Relaxed structures: Ti2FeIr2CuAl2

One point defect at a time was put into Ti2FeIr2CuAl2: Fe-on-Al antisite; Ti vacancy. The perfect cell has 32 atoms. Its lattice was held, and the atoms relaxed.

Ti2FeIr2CuAl2 (P-4m2), relaxed in r2SCAN:
{"group": "P-4m2", "cell": {"a": 4.238, "c": 6.021}, "sites": [["Al", "2g", 0, 0.5, 0.7495], ["Cu", "1c", 0.5, 0.5, 0.5], ["Fe", "1a", 0, 0, 0], ["Ir", "1b", 0.5, 0.5, 0], ["Ir", "1d", 0, 0, 0.5], ["Ti", "2g", 0, 0.5, 0.2461]]}

Ti2FeIr2CuAl2 (P-4m2), relaxed in PBEsol:
{"group": "P-4m2", "cell": {"a": 4.221, "c": 5.997}, "sites": [["Al", "2g", 0, 0.5, 0.7487], ["Cu", "1c", 0.5, 0.5, 0.5], ["Fe", "1a", 0, 0, 0], ["Ir", "1b", 0.5, 0.5, 0], ["Ir", "1d", 0, 0, 0.5], ["Ti", "2g", 0, 0.5, 0.2448]]}

A neutral Fe-on-Al antisite in Ti2FeIr2CuAl2 (P-4m2), 32-atom cell, spin-polarized, relaxed in r2SCAN:
32
Lattice="0 8.4767 0 -8.4767 0 0 4.2383 4.2383 6.0211" pbc="T T T"
Ir -6.371 6.358 0.006
Ir -2.105 6.358 0.006
Ti -4.238 2.119 1.46
Ti 0 2.119 1.46
Al -6.363 4.239 1.499
Al -2.114 4.239 1.499
Ti -4.238 6.358 1.467
Ti 0 6.358 1.468
Al -6.363 8.476 1.499
Al -2.114 8.476 1.499
Cu -2.118 2.119 3.01
Cu 2.118 2.119 3.01
Ir -4.238 4.233 3.005
Ir 0 4.231 3.015
Cu -2.121 6.357 3.014
Cu 2.121 6.357 3.014
Ir -4.238 8.482 3.005
Ir 0 8.484 3.015
Al -4.238 6.357 4.52
Al 0 6.357 4.52
Al -4.238 10.596 4.526
Ti -2.125 4.237 4.56
Ti 2.125 4.237 4.56
Ti -2.125 8.478 4.56
Ti 2.125 8.478 4.56
Fe 0 10.596 4.558
Fe -4.238 4.243 6.018
Ir -2.115 6.357 6.021
Ir 2.115 6.357 6.021
Fe -4.238 8.472 6.018
Fe 0 8.535 5.992
Fe 0 12.657 5.992

A neutral Fe-on-Al antisite in Ti2FeIr2CuAl2 (P-4m2), 32-atom cell, spin-polarized, relaxed in PBEsol:
32
Lattice="0 8.4429 0 -8.4429 0 0 4.2214 4.2214 5.9967" pbc="T T T"
Ir -6.324 2.111 0.002
Ir -2.119 2.111 0.002
Ti -4.221 6.332 1.443
Ti -4.221 2.111 1.467
Ti 0 2.111 1.472
Al -6.337 4.229 1.505
Al -2.106 4.229 1.505
Ti 0 6.332 1.488
Al -6.337 8.435 1.505
Al -2.106 8.435 1.505
Cu -6.328 2.111 2.984
Cu -2.115 2.111 2.984
Ir -4.221 4.222 2.993
Ir 0 4.21 2.999
Cu -6.3 6.332 3.02
Cu -2.143 6.332 3.02
Ir -4.221 8.443 2.993
Ir 0 8.454 2.999
Ti -2.102 4.207 4.536
Ti 2.102 4.207 4.536
Al -4.221 6.332 4.502
Al 0 6.332 4.479
Ti -2.102 8.457 4.536
Ti 2.102 8.457 4.536
Al -4.221 10.554 4.49
Fe 0 10.554 4.502
Fe -4.221 4.221 5.995
Fe -4.221 8.444 5.995
Fe 0 8.466 5.979
Ir -2.127 10.554 5.996
Ir 2.127 10.554 5.996
Fe 0 12.642 5.979

A neutral Ti vacancy in Ti2FeIr2CuAl2 (P-4m2), 32-atom cell, relaxed in r2SCAN:
{"group": "Imm2", "cell": {"a": 8.477, "b": 8.477, "c": 12.042}, "sites": [["Al", "2a", 0, 0, 0.1345], ["Al", "2a", 0, 0, 0.6277], ["Al", "2b", 0, 0.5, 0.1267], ["Al", "2b", 0, 0.5, 0.6238], ["Al", "8e", 0.2481, 0.2454, 0.3732], ["Cu", "4d", 0, 0.2218, 0.4867], ["Cu", "4d", 0, 0.2465, 0.0013], ["Fe", "4c", 0.245, 0.5, 0.7484], ["Fe", "4c", 0.2465, 0, 0.7531], ["Ir", "4c", 0.2489, 0.5, 0.0025], ["Ir", "4c", 0.25, 0.5, 0.5005], ["Ir", "4d", 0, 0.2502, 0.7512], ["Ir", "4d", 0, 0.2543, 0.2496], ["Ti", "2a", 0, 0, 0.873], ["Ti", "2b", 0, 0.5, 0.3745], ["Ti", "2b", 0, 0.5, 0.8733], ["Ti", "8e", 0.2484, 0.251, 0.6286]]}

A neutral Ti vacancy in Ti2FeIr2CuAl2 (P-4m2), 32-atom cell, relaxed in PBEsol:
{"group": "Imm2", "cell": {"a": 8.443, "b": 8.443, "c": 11.993}, "sites": [["Al", "2a", 0, 0, 0.1267], ["Al", "2a", 0, 0, 0.6226], ["Al", "2b", 0, 0.5, 0.1337], ["Al", "2b", 0, 0.5, 0.6276], ["Al", "8e", 0.2486, 0.2543, 0.3739], ["Cu", "4d", 0, 0.2531, 0.0019], ["Cu", "4d", 0, 0.2826, 0.4846], ["Fe", "4c", 0.2447, 0, 0.7483], ["Fe", "4c", 0.2464, 0.5, 0.7535], ["Ir", "4c", 0.2489, 0, 0.0025], ["Ir", "4c", 0.2492, 0.5, 0.0005], ["Ir", "4d", 0, 0.2467, 0.2501], ["Ir", "4d", 0, 0.2495, 0.7514], ["Ti", "2a", 0, 0, 0.3749], ["Ti", "2a", 0, 0, 0.873], ["Ti", "2b", 0, 0.5, 0.8722], ["Ti", "8e", 0.2479, 0.2487, 0.6289]]}
